Relaxed structures: K6InTe4Cl

In K6InTe4Cl, one Te atom in 8 (4-fold site) was replaced by Sb or I. All runs used one cell of 24 atoms, in which the atoms and the lattice relaxed.

K6InTe4Cl (P63mc), relaxed in r2SCAN+D3(BJ)-ATM:
{"group": "P6_3mc", "cell": {"a": 11.312, "c": 7.945}, "sites": [["Cl", "2a", 0, 0, 0.2572], ["In", "2b", "1/3", "2/3", 0.6858], ["K", "6c", 0.0402, 0.5201, 0.3011], ["K", "6c", 0.1242, 0.2485, 0.9996], ["Te", "2b", "1/3", "2/3", 0.0378], ["Te", "6c", 0.198, 0.3961, 0.5782]]}

Sb substituting for Te (4-fold site) in K6InTe4Cl (P63mc), 1 in 8, spin-polarized, relaxed in r2SCAN:
{"group": "P3m1", "cell": {"a": 11.415, "c": 8.096}, "sites": [["Cl", "1c", "2/3", "1/3", 0.2509], ["Cl", "1c", "2/3", "1/3", 0.7516], ["In", "1a", 0, 0, 0.6958], ["In", "1b", "1/3", "2/3", 0.1867], ["K", "3d", 0.1478, 0.2957, 0.3095], ["K", "3d", 0.1887, 0.3774, 0.8011], ["K", "3d", 0.4224, 0.2112, 0.9934], ["K", "3d", 0.5444, 0.0888, 0.4936], ["Sb", "1a", 0, 0, 0.0403], ["Te", "1b", "1/3", "2/3", 0.5336], ["Te", "3d", 0.0643, 0.5322, 0.0808], ["Te", "3d", 0.2691, 0.1346, 0.5802]]}

Sb substituting for Te (4-fold site) in K6InTe4Cl (P63mc), 1 in 8, spin-polarized, relaxed in PBEsol:
{"group": "P3m1", "cell": {"a": 11.3, "c": 7.988}, "sites": [["Cl", "1c", "2/3", "1/3", 0.2498], ["Cl", "1c", "2/3", "1/3", 0.7507], ["In", "1a", 0, 0, 0.3036], ["In", "1b", "1/3", "2/3", 0.8132], ["K", "3d", 0.148, 0.296, 0.6902], ["K", "3d", 0.1885, 0.3771, 0.198], ["K", "3d", 0.4214, 0.2107, 0.0071], ["K", "3d", 0.5441, 0.0882, 0.507], ["Sb", "1a", 0, 0, 0.9564], ["Te", "1b", "1/3", "2/3", 0.4637], ["Te", "3d", 0.0629, 0.5315, 0.9196], ["Te", "3d", 0.2702, 0.1351, 0.4207]]}

Sb substituting for Te (4-fold site) in K6InTe4Cl (P63mc), 1 in 8, spin-polarized, relaxed in r2SCAN+D3(BJ)-ATM:
{"group": "P3m1", "cell": {"a": 11.346, "c": 7.953}, "sites": [["Cl", "1a", 0, 0, 0.255], ["Cl", "1a", 0, 0, 0.7556], ["In", "1b", "1/3", "2/3", 0.693], ["In", "1c", "2/3", "1/3", 0.1828], ["K", "3d", 0.0348, 0.5174, 0.3076], ["K", "3d", 0.1232, 0.2464, 0.9983], ["K", "3d", 0.2466, 0.1233, 0.4985], ["K", "3d", 0.5206, 0.0412, 0.7994], ["Sb", "1b", "1/3", "2/3", 0.0429], ["Te", "1c", "2/3", "1/3", 0.5352], ["Te", "3d", 0.1983, 0.3965, 0.5761], ["Te", "3d", 0.3965, 0.1982, 0.0767]]}

I substituting for Te (4-fold site) in K6InTe4Cl (P63mc), 1 in 8, spin-polarized, relaxed in r2SCAN:
{"group": "P3m1", "cell": {"a": 11.458, "c": 8.217}, "sites": [["Cl", "1a", 0, 0, 0.2405], ["Cl", "1a", 0, 0, 0.7487], ["I", "1b", "1/3", "2/3", 0.1026], ["In", "1b", "1/3", "2/3", 0.6798], ["In", "1c", "2/3", "1/3", 0.184], ["K", "3d", 0.0321, 0.516, 0.32], ["K", "3d", 0.1204, 0.2408, 0.9874], ["K", "3d", 0.24, 0.12, 0.4855], ["K", "3d", 0.5229, 0.0459, 0.7973], ["Te", "1c", "2/3", "1/3", 0.5274], ["Te", "3d", 0.1949, 0.3897, 0.5812], ["Te", "3d", 0.3986, 0.1993, 0.0792]]}

I substituting for Te (4-fold site) in K6InTe4Cl (P63mc), 1 in 8, spin-polarized, relaxed in PBEsol:
{"group": "P3m1", "cell": {"a": 11.362, "c": 8.08}, "sites": [["Cl", "1a", 0, 0, 0.2397], ["Cl", "1a", 0, 0, 0.7472], ["I", "1b", "1/3", "2/3", 0.0958], ["In", "1b", "1/3", "2/3", 0.6836], ["In", "1c", "2/3", "1/3", 0.1837], ["K", "3d", 0.0324, 0.5162, 0.3198], ["K", "3d", 0.1204, 0.2407, 0.9871], ["K", "3d", 0.2405, 0.1203, 0.4858], ["K", "3d", 0.5235, 0.0471, 0.7978], ["Te", "1c", "2/3", "1/3", 0.5306], ["Te", "3d", 0.1946, 0.3892, 0.582], ["Te", "3d", 0.3972, 0.1986, 0.0789]]}

I substituting for Te (4-fold site) in K6InTe4Cl (P63mc), 1 in 8, spin-polarized, relaxed in r2SCAN+D3(BJ)-ATM:
{"group": "P3m1", "cell": {"a": 11.382, "c": 8.087}, "sites": [["Cl", "1a", 0, 0, 0.2444], ["Cl", "1a", 0, 0, 0.752], ["I", "1b", "1/3", "2/3", 0.1024], ["In", "1b", "1/3", "2/3", 0.6778], ["In", "1c", "2/3", "1/3", 0.1812], ["K", "3d", 0.0295, 0.5147, 0.3182], ["K", "3d", 0.1215, 0.243, 0.9915], ["K", "3d", 0.242, 0.121, 0.4895], ["K", "3d", 0.5214, 0.0427, 0.7963], ["Te", "1c", "2/3", "1/3", 0.5295], ["Te", "3d", 0.1946, 0.3891, 0.5779], ["Te", "3d", 0.3974, 0.1987, 0.076]]}
